Relaxed structures: MgCd5S2Te4

In MgCd5S2Te4, one Cd atom in 10 (site 4 of 5) was replaced by Ga, In or Hg. All runs used one cell of 24 atoms, in which the atoms and the lattice relaxed.

MgCd5S2Te4 (P1), relaxed in r2SCAN:
24
Lattice="0.0005 -8.8975 0.0005 -2.5757 4.4485 7.2931 -9.0215 2.2252 -7.296" pbc="T T T"
Cd -8.987 -2.224 -7.124
Cd -8.987 2.225 -7.124
Cd -6.46 -6.673 -3.807
Cd -6.46 -2.224 -3.807
Te -3.876 -6.672 -2.714
Te -7.76 -4.448 -2.693
Te -3.876 -2.224 -2.714
Te -7.76 0 -2.693
Cd -3.658 -6.673 0.093
Cd -3.658 -2.225 0.093
Mg -8.01 0 0.143
Mg -8.01 4.449 0.143
Te -5.231 -4.449 0.835
Te -5.231 0 0.835
S -1.184 -6.673 0.884
S -9.046 -2.224 0.888
S -1.184 -2.224 0.884
S -9.046 2.225 0.887
Cd -1.281 -6.673 3.439
Cd -1.281 -2.224 3.439
Cd -5.116 -4.448 3.607
Cd -5.116 0 3.606
Te -2.527 -4.448 4.615
Te -2.527 0 4.615

MgCd5S2Te4 (P1), relaxed in PBEsol:
24
Lattice="0.001 -8.8284 0.001 -2.5584 4.4136 7.2221 -8.9325 2.209 -7.2157" pbc="T T T"
Cd -8.908 -2.206 -7.046
Cd -8.908 2.209 -7.046
Cd -6.398 -2.207 -3.75
Cd -6.397 -6.621 -3.75
Te -3.828 -6.62 -2.694
Te -7.684 -4.414 -2.654
Te -3.828 -2.206 -2.694
Te -7.685 0.001 -2.654
Cd -3.618 -6.622 0.087
Cd -3.619 -2.207 0.086
Mg -7.95 0.001 0.166
Mg -7.95 4.415 0.166
Te -5.172 -4.414 0.816
Te -5.173 0 0.816
S -1.176 -6.621 0.873
S -8.984 -2.206 0.906
S -1.176 -2.207 0.872
S -8.984 2.208 0.905
Cd -1.269 -6.621 3.403
Cd -1.27 -2.207 3.403
Cd -5.064 -4.414 3.563
Cd -5.064 0.001 3.563
Te -2.5 -4.414 4.57
Te -2.501 0 4.569

Ga substituting for Cd (site 4 of 5) in MgCd5S2Te4 (P1), 1 in 10, relaxed in r2SCAN:
24
Lattice="0.0059 -8.8654 -0.0004 -2.5826 4.4347 7.2535 -9.0796 2.222 -7.2709" pbc="T T T"
Cd -9.029 -2.203 -7.098
Cd -9.032 2.209 -7.099
Cd -6.503 -6.645 -3.797
Cd -6.487 -2.206 -3.795
Te -3.906 -6.647 -2.724
Te -7.801 -4.424 -2.687
Te -7.822 0.003 -2.698
Te -3.918 -2.215 -2.599
Cd -3.637 -6.647 0.074
Ga -3.699 -2.205 0.139
Mg -8.064 0.015 0.132
Mg -8.062 4.435 0.14
Te -5.238 -4.413 0.815
S -1.239 -2.221 0.826
Te -5.253 -0.008 0.809
S -1.178 -6.656 0.862
S -9.082 -2.207 0.866
S -9.092 2.223 0.87
Cd -1.264 -6.652 3.412
Cd -1.28 -2.217 3.381
Cd -5.128 -4.445 3.607
Cd -5.133 0.023 3.6
Te -2.527 -4.433 4.572
Te -2.534 -0.005 4.569

Ga substituting for Cd (site 4 of 5) in MgCd5S2Te4 (P1), 1 in 10, relaxed in PBEsol:
24
Lattice="0.0063 -8.8017 -0.001 -2.565 4.4035 7.1846 -8.9895 2.2061 -7.1916" pbc="T T T"
Cd -8.951 -2.192 -7.017
Cd -8.956 2.195 -7.019
Cd -6.443 -6.597 -3.741
Cd -6.431 -2.19 -3.737
Te -3.86 -6.598 -2.705
Te -7.748 0.004 -2.657
Te -7.722 -4.392 -2.643
Te -3.867 -2.198 -2.597
Cd -3.597 -6.6 0.069
Ga -3.649 -2.188 0.118
Mg -8.005 0.016 0.16
Mg -8.002 4.404 0.17
Te -5.169 -4.371 0.791
S -1.243 -2.205 0.812
Te -5.187 -0.017 0.784
S -1.17 -6.609 0.854
S -9.022 -2.191 0.885
S -9.031 2.209 0.891
Cd -1.272 -2.201 3.347
Cd -1.25 -6.606 3.38
Cd -5.071 -4.406 3.561
Cd -5.078 0.018 3.552
Te -2.497 -4.402 4.53
Te -2.507 -0.005 4.527

In substituting for Cd (site 4 of 5) in MgCd5S2Te4 (P1), 1 in 10, relaxed in r2SCAN:
24
Lattice="0.0004 -8.9043 -0.0002 -2.6001 4.4524 7.2591 -9.1574 2.2264 -7.2794" pbc="T T T"
Cd -9.058 -6.663 -7.133
Cd -9.089 -2.239 -7.132
Cd -6.557 -6.676 -3.796
Cd -6.569 -2.229 -3.804
Te -3.93 -6.683 -2.764
Te -7.894 -4.456 -2.709
Te -7.867 0.002 -2.689
Te -3.994 -2.23 -2.617
Cd -3.642 -6.676 0.029
Mg -8.147 0.019 0.135
Mg -8.177 4.431 0.125
In -3.733 -2.218 0.28
S -1.189 -6.684 0.839
Te -5.386 -4.566 0.826
Te -5.375 0.123 0.844
S -9.142 -2.215 0.863
S -1.067 -2.218 0.857
S -9.192 2.212 0.864
Cd -1.287 -6.679 3.399
Cd -1.247 -2.223 3.403
Cd -5.183 0.044 3.627
Cd -5.185 4.399 3.613
Te -2.558 -4.443 4.541
Te -2.559 -0.007 4.544

In substituting for Cd (site 4 of 5) in MgCd5S2Te4 (P1), 1 in 10, relaxed in PBEsol:
24
Lattice="-0.0013 -8.8393 -0.0021 -2.5724 4.421 7.2045 -9.0616 2.2068 -7.2228" pbc="T T T"
Cd -9.014 -2.229 -7.067
Cd -8.986 2.222 -7.059
Cd -6.494 -6.627 -3.755
Cd -6.519 -2.212 -3.778
Te -3.893 -6.629 -2.727
Te -7.806 -4.421 -2.674
Te -3.934 -2.212 -2.685
Te -7.783 0.001 -2.659
Cd -3.609 -6.63 0.048
Mg -8.105 4.404 0.149
In -3.669 -2.214 0.172
Mg -8.076 0.014 0.154
S -1.184 -6.635 0.845
Te -5.304 -4.503 0.811
Te -5.288 0.077 0.813
S -9.073 -2.199 0.883
S -1.09 -2.205 0.858
S -9.115 2.198 0.869
Cd -1.271 -6.631 3.381
Cd -1.238 -2.207 3.388
Cd -5.108 -4.433 3.575
Cd -5.108 0.014 3.574
Te -2.519 -4.412 4.526
Te -2.524 -0.005 4.522

Hg substituting for Cd (site 4 of 5) in MgCd5S2Te4 (P1), 1 in 10, relaxed in r2SCAN:
24
Lattice="0.0006 -8.9007 0.0005 -2.5809 4.4501 7.2993 -9.0229 2.2262 -7.2964" pbc="T T T"
Cd -8.998 -2.212 -7.121
Cd -8.994 2.213 -7.119
Cd -6.465 -6.676 -3.806
Cd -6.459 -2.224 -3.81
Te -3.878 -6.674 -2.71
Te -7.756 -4.448 -2.689
Te -3.863 -2.225 -2.742
Te -7.76 -0.002 -2.692
Cd -3.633 -6.677 0.092
Hg -3.737 -2.225 0.071
Mg -8.026 0.001 0.144
Mg -8.021 4.451 0.146
S -1.173 -6.676 0.889
Te -5.241 -4.479 0.855
S -9.051 -2.226 0.895
S -1.196 -2.225 0.879
Te -5.245 0.029 0.852
S -9.056 2.227 0.891
Cd -1.279 -6.675 3.444
Cd -1.279 -2.226 3.426
Cd -5.101 -4.435 3.626
Cd -5.101 -0.014 3.622
Te -2.515 -4.447 4.625
Te -2.515 -0.003 4.622

Hg substituting for Cd (site 4 of 5) in MgCd5S2Te4 (P1), 1 in 10, relaxed in PBEsol:
24
Lattice="0.001 -8.8327 0.0011 -2.5627 4.4158 7.2287 -8.9324 2.2101 -7.217" pbc="T T T"
Cd -8.917 -2.196 -7.044
Cd -8.913 2.2 -7.042
Cd -6.395 -2.208 -3.755
Cd -6.401 -6.625 -3.75
Te -3.83 -6.623 -2.689
Te -7.679 -4.414 -2.651
Te -3.816 -2.207 -2.722
Te -7.682 -0.002 -2.654
Cd -3.598 -6.625 0.088
Hg -3.678 -2.208 0.065
Mg -7.963 0.002 0.167
Mg -7.959 4.417 0.169
Te -5.18 -4.441 0.834
Te -5.184 0.025 0.83
S -1.166 -6.625 0.878
S -8.987 -2.208 0.912
S -1.19 -2.207 0.87
S -8.993 2.21 0.907
Cd -1.268 -6.624 3.41
Cd -1.268 -2.208 3.395
Cd -5.051 -4.402 3.58
Cd -5.052 -0.014 3.576
Te -2.49 -4.413 4.58
Te -2.491 -0.002 4.577
